Relaxed structures: ZnSe

In ZnSe, a fraction x of the Se atoms was replaced by Te. Every composition used one cell of 8 atoms with 4 of these sites, and the atoms and the lattice relaxed.

ZnSe (F-43m), relaxed in r2SCAN+rVV10 (VASP):
{"group": "F-43m", "cell": {"a": 5.64}, "sites": [["Se", "4c", 0.25, 0.25, 0.25], ["Zn", "4a", 0, 0, 0]]}

ZnSe (F-43m), relaxed in vdW-DF-cx (SIESTA):
{"group": "F-43m", "cell": {"a": 5.715}, "sites": [["Se", "4c", 0.25, 0.25, 0.25], ["Zn", "4a", 0, 0, 0]]}

Zn4TeSe3 (P-43m), relaxed in vdW-DF-cx (SIESTA):
{"group": "P-43m", "cell": {"a": 5.831}, "sites": [["Se", "3c", 0, 0.5, 0.5], ["Te", "1a", 0, 0, 0], ["Zn", "4e", 0.2593, 0.2593, 0.7407]]}

Zn2TeSe (P-4m2), relaxed in r2SCAN+rVV10 (VASP):
{"group": "P-4m2", "cell": {"a": 4.155, "c": 5.849}, "sites": [["Se", "1c", 0.5, 0.5, 0.5], ["Te", "1a", 0, 0, 0], ["Zn", "2g", 0, 0.5, 0.2685]]}

Zn2TeSe (P-4m2), relaxed in vdW-DF-cx (SIESTA):
{"group": "P-4m2", "cell": {"a": 4.207, "c": 5.925}, "sites": [["Se", "1c", 0.5, 0.5, 0.5], ["Te", "1a", 0, 0, 0], ["Zn", "2g", 0, 0.5, 0.2693]]}

Zn4Te3Se (P-43m), relaxed in vdW-DF-cx (SIESTA):
{"group": "P-43m", "cell": {"a": 6.051}, "sites": [["Se", "1b", 0.5, 0.5, 0.5], ["Te", "3d", 0, 0, 0.5], ["Zn", "4e", 0.2598, 0.2598, 0.2598]]}
